Relaxed structures: Ga2Al5N7

The amount of As in Ga2Al5N7 was varied, by putting it in place of one N atom (site 1 of 4) in cells of 28 and 14 atoms. In each cell the atoms and the lattice relaxed.

Ga2Al5N7 (Imm2), relaxed in HSE06:
{"group": "Imm2", "cell": {"a": 3.115, "b": 21.806, "c": 4.398}, "sites": [["Al", "2b", 0, 0.5, 0.999], ["Al", "4d", 0, 0.215, 0.0007], ["Al", "4d", 0, 0.3559, 0.0003], ["Ga", "4d", 0, 0.0724, 0.9996], ["N", "2a", 0, 0, 0.2581], ["N", "4d", 0, 0.1454, 0.2559], ["N", "4d", 0, 0.2856, 0.2531], ["N", "4d", 0, 0.4281, 0.2368]]}

As substituting for N (site 1 of 4) in Ga2Al5N7 (Imm2), 7.14% As, relaxed in r2SCAN:
28
Lattice="-3.1866 0.0055 -4.4588 -3.1851 -0.0059 4.4578 -1.5926 11.1733 -2.2434" pbc="T T T"
N -4.779 11.16 -5.544
Ga -3.185 1.604 -4.426
Al -3.185 4.831 -4.43
N -3.184 9.535 -3.425
N -6.373 9.587 -3.422
N -3.185 3.259 -3.275
N -3.187 6.408 -3.34
Al -4.8 6.406 -2.275
Ga -4.782 9.471 -2.279
Al -4.586 3.213 -2.007
Al -1.783 3.213 -2.005
N -4.792 1.507 -1.166
N -1.578 1.494 -1.168
N -4.791 4.9 -1.108
N -1.58 4.915 -1.11
N -4.779 7.907 -1.109
N -1.592 7.961 -1.112
N -4.778 10.999 -1.092
Ga -3.186 1.279 -0.099
Al -3.187 5.138 -0.137
Al -6.37 7.948 -0.029
Al -3.189 8.039 -0.045
Al -6.356 11.109 -0.044
Al -3.201 11.137 -0.047
As -3.183 3.218 1.076
N -3.185 6.539 1.101
Al -4.759 6.429 2.186
Ga -4.776 9.564 2.195

As substituting for N (site 1 of 4) in Ga2Al5N7 (Imm2), 7.14% As, relaxed in PBEsol:
28
Lattice="-3.1901 0.0054 -4.457 -3.1885 -0.0059 4.4558 -1.5941 11.1913 -2.2424" pbc="T T T"
N -4.784 11.179 -5.543
Ga -3.189 1.608 -4.421
Al -3.189 4.836 -4.426
N -3.187 9.55 -3.421
N -6.38 9.605 -3.418
N -3.188 3.26 -3.275
N -3.19 6.417 -3.338
Al -4.807 6.415 -2.277
Ga -4.787 9.483 -2.281
Al -4.588 3.217 -1.997
Al -1.787 3.218 -1.995
N -4.801 1.509 -1.163
N -1.576 1.494 -1.165
N -4.8 4.909 -1.108
N -1.578 4.925 -1.11
N -4.785 7.919 -1.11
N -1.593 7.977 -1.113
N -4.783 11.01 -1.094
Ga -3.19 1.273 -0.101
Al -3.191 5.156 -0.141
Al -6.376 7.959 -0.03
Al -3.192 8.057 -0.048
Al -6.363 11.125 -0.045
Al -3.205 11.156 -0.048
As -3.186 3.223 1.07
N -3.188 6.556 1.1
Al -4.763 6.441 2.183
Ga -4.781 9.58 2.194

As substituting for N (site 1 of 4) in Ga2Al5N7 (Imm2), 7.14% As, relaxed in HSE06:
28
Lattice="-3.1842 0.0059 -4.4533 -3.1827 -0.0063 4.4522 -1.5914 11.1677 -2.2416" pbc="T T T"
N -4.776 11.154 -5.54
Ga -3.183 1.605 -4.42
Al -3.183 4.829 -4.422
N -3.182 9.529 -3.421
N -6.368 9.583 -3.419
N -3.182 3.256 -3.269
N -3.185 6.405 -3.335
Al -4.798 6.401 -2.273
Ga -4.778 9.464 -2.279
Al -4.581 3.211 -2
Al -1.784 3.212 -1.998
N -4.79 1.506 -1.164
N -1.576 1.492 -1.166
N -4.788 4.898 -1.106
N -1.578 4.913 -1.108
N -4.776 7.902 -1.109
N -1.591 7.957 -1.113
N -4.774 10.992 -1.095
Ga -3.184 1.275 -0.102
Al -3.185 5.143 -0.14
Al -6.365 7.942 -0.03
Al -3.186 8.037 -0.047
Al -6.351 11.102 -0.046
Al -3.199 11.131 -0.049
As -3.181 3.221 1.073
N -3.183 6.539 1.099
Al -4.754 6.425 2.182
Ga -4.773 9.558 2.19

As substituting for N (site 1 of 4) in Ga2Al5N7 (Imm2), 14.3% As, relaxed in r2SCAN:
14
Lattice="-3.1784 0 0 0 0.0161 -4.5096 1.5892 -11.5767 -2.2153" pbc="T T T"
As -1.589 -8.217 -5.645
Al 0 -4.83 -4.566
Ga 0 -1.736 -4.558
Al 0 -8.253 -3.848
N 0 -10.168 -3.402
N 0 -6.324 -3.374
N 0 -3.317 -3.387
N 0 -0.191 -3.354
Al -1.589 -6.195 -2.361
Ga -1.589 -10.294 -2.284
Al -1.589 -3.245 -2.301
Al -1.589 -0.122 -2.302
N -1.589 -1.694 -1.212
N -1.589 -4.767 -1.139

As substituting for N (site 1 of 4) in Ga2Al5N7 (Imm2), 14.3% As, relaxed in PBEsol:
14
Lattice="-3.1799 0 0 0 0.0159 -4.5024 1.5899 -11.606 -2.2123" pbc="T T T"
As -1.59 -8.239 -5.639
Al 0 -4.841 -4.561
Ga 0 -1.743 -4.553
Al 0 -8.274 -3.819
N 0 -10.195 -3.399
N 0 -6.34 -3.374
N 0 -3.324 -3.384
N 0 -0.197 -3.352
Al -1.59 -6.204 -2.359
Ga -1.59 -10.326 -2.28
Al -1.59 -3.252 -2.3
Al -1.59 -0.124 -2.3
N -1.59 -1.697 -1.208
N -1.59 -4.773 -1.137

As substituting for N (site 1 of 4) in Ga2Al5N7 (Imm2), 14.3% As, relaxed in HSE06:
14
Lattice="-3.1738 0 0 0 0.0162 -4.5015 1.5869 -11.584 -2.2109" pbc="T T T"
As -1.587 -8.219 -5.636
Al 0 -4.833 -4.557
Ga 0 -1.74 -4.551
Al 0 -8.259 -3.824
N 0 -10.178 -3.396
N 0 -6.325 -3.368
N 0 -3.318 -3.383
N 0 -0.194 -3.352
Al -1.587 -6.19 -2.357
Ga -1.587 -10.305 -2.282
Al -1.587 -3.247 -2.298
Al -1.587 -0.124 -2.3
N -1.587 -1.696 -1.21
N -1.587 -4.766 -1.136
